Crystal record: BaFe2B2O6 (I4/mcm)

The starting structure is that of SrCu2B2O6 (I4cm), with Cu replaced by Fe, and Sr replaced by Ba.

VASP relaxed the atoms and the lattice in PBE+U, with PBE PAW potentials (B, O, Fe_pv, Ba_sv_GW), a 520 eV cutoff, Gaussian smearing of 0.05 eV, U = 5.3 eV on Fe d and 4×4×4 k-points along the computed cell's own vectors. r2SCAN was run once at that geometry, with no U, from the same starting spins. The spins are collinear and spin–orbit coupling is left out, so no moment has an orbital part. An atom's moment is the part within a sphere round it, so the atoms' moments needn't add up to the cell's. In a test, such moments on V to Ni lay typically 0.2 to 0.4 μB from measured ordered moments. In a test, a search of spin orders like the one below ended with antiparallel spins for three in four known antiferromagnets, and with parallel ones for seven in eight ferromagnets.

Computing times, on virtual CPUs of a shared server
Method | k-points | Work | Runs | Total CPU time
PBE+U (VASP) | 4×4×4 | 1 cell of 22 atoms, relaxed | 7 | 3.4 h
r2SCAN (VASP) | 4×4×4 | 1 cell of 22 atoms, fixed geometry | 1 | 53 min
A total includes any relaxation, mostly from another method's geometry, and further runs for band edges, spin states, other properties or references, whose cells and meshes can differ.

The PBE+U formation energy is against the pure elements, each relaxed by the same method but with no U on Fe. It includes the fitted corrections of Wang et al. (2021) that the Materials Project uses: −0.687 eV for each O and −2.256 eV for each Fe. In a test on known compounds, such values lay typically 0.05 eV per atom from measured enthalpies, and over 0.18 in one case of ten. It doesn't show whether the crystal is stable against other compounds.

Net spin moment of the 22-atom cell: PBE+U gives 0.00 μB, r2SCAN gives 0.00 μB
Formation energy: PBE+U gives −2.487 eV/atom
Volume: PBE+U gives 14.72 Å³ per atom

In PBE+U the state given has antiparallel spins that cancel, and a gap at the computed k-points. Its spins started with sizes of 5 μB on Fe. The crystal was first relaxed from a start with parallel spins, and two other patterns of signs were then tried at that geometry. The lower lay 4 meV per atom of Fe below the first state, so it was relaxed in its turn and is the one given. The first had parallel spins, with a net moment of 16.00 μB for this cell. So small a difference leaves the true order open. The relaxation kept the symmetry of the atoms and their starting spins. Any distortions of under 0.02 Å were then averaged out. The crystal started in the space group I4cm and ended in I4/mcm. That change may belong to this one state at 0 K, and need not be seen in a sample.

The crystal is tetragonal (I4/mcm). Its 22-atom cell in POSCAR format:
BaFe2B2O6
1.0
-4.7061 4.7061 3.6549
4.7061 -4.7061 3.6549
4.7061 4.7061 -3.6549
B O Fe Ba
4 12 4 2
Direct
0.4552 0.9552 0.9072
0.048 0.548 0.0928
0.548 0.4552 0.5
0.9552 0.048 0.5
0.8511 0.1521 0.5
0.6521 0.3511 0.5
0.1521 0.6521 0.301
0.3511 0.8511 0.699
0.4227 0.0996 0.019
0.0806 0.4037 0.981
0.5806 0.5996 0.6769
0.9227 0.9037 0.3231
0.0996 0.0806 0.6769
0.4037 0.4227 0.3231
0.5996 0.9227 0.019
0.9037 0.5806 0.981
0.6369 0.1369 0.2705
0.8664 0.3664 0.7295
0.3664 0.6369 0.5
0.1369 0.8664 0.5
0.0016 0.0016 0
0.5016 0.5016 0

Spin moments in μB, in the same order of atoms:
PBE+U: 0.00 0.00 0.00 0.00 0.06 0.06 −0.06 −0.06 0.04 0.04 −0.04 −0.04 −0.04 −0.04 0.04 0.04 3.74 3.74 −3.74 −3.74 0.00 0.00
r2SCAN: −0.01 −0.01 0.01 0.01 0.11 0.11 −0.11 −0.11 0.07 0.07 −0.07 −0.07 −0.07 −0.07 0.07 0.07 3.66 3.66 −3.66 −3.66 0.00 0.00